Hexagonal W3Se4 from first principles

This crystal was derived from Nb3Se4 (P63/m) by replacing Nb by W.

Method
r2SCAN: meta-GGA DFT (our DFT code), gave the structure
HSE06: hybrid DFT (our DFT code), relaxed for itself
PBEsol: plane-wave DFT (our DFT code), relaxed for itself
PET-OMat-S: machine-learned potential, relaxed for itself

Computing times, on virtual CPUs of a shared AMD EPYC server
Method | k-points | One run
r2SCAN (our DFT code) | 4×4×9 | 88 s on 1 CPU
PBEsol (our DFT code) | 4×4×9 | 42 s on 1 CPU
MN15-L (VASP) | 4×4×9 | not given
r2SCAN+SOC (our DFT code) | 4×4×9 | 64 s on 4 CPUs
HSE06 (our DFT code) | 4×4×9 | 85 s on 12 CPUs
PET-OMat-S | n/a | under 1 s on 1 CPU
One run is the wall time to compute the 14-atom cell from scratch, at fixed geometry with those k-points, plus any analysis of its bands, orbitals and charges, which differs between methods.

HSE06 tends to make a metal's bands too wide and its moments too large, so a GGA is often nearer to measurement. The density of states is a broadened average over interpolated bands, and can be 20% or more from the value at the Fermi level itself. A review of the runs doubts the density of states, as the average over energy may be far from the value at the Fermi level itself, and can even change the other way.

Structure
{"space_group": "P63/m (No. 176)", "abc_angstrom": [9.987, 9.987, 3.335], "angles": [90, 90, 120], "sites": [["Se", "2c", 0.3333, 0.6667, 0.25], ["Se", "6h", 0.3332, 0.2795, 0.25], ["W", "6h", 0.4911, 0.1013, 0.25]]}

Properties
Property | r2SCAN | HSE06 | PBEsol | PET-OMat-S
Formation energy (eV/atom) | −0.134 | −0.124 | −0.147 | −0.113
Volume per atom (Å³) | 20.58 | 20.14 | 19.74 | 21.04
Bulk modulus (GPa) | 69 | n/a | 78 | 66
Density of states within 0.4 eV of E_F (states/eV per atom) | 0.51 | 0.42 | 0.54 | n/a
Shear modulus (GPa) | 37 | n/a | 46 | 40
Debye temperature from elasticity (K) | 233 | n/a | 257 | 243
Highest phonon at Γ (cm⁻¹) | n/a | n/a | 252 | 241

It has no band gap in r2SCAN, and the states at the Fermi level are mainly W d. It has none in HSE06 either.

Stability
At 0 K, PBEsol finds no imaginary vibration at the zone centre.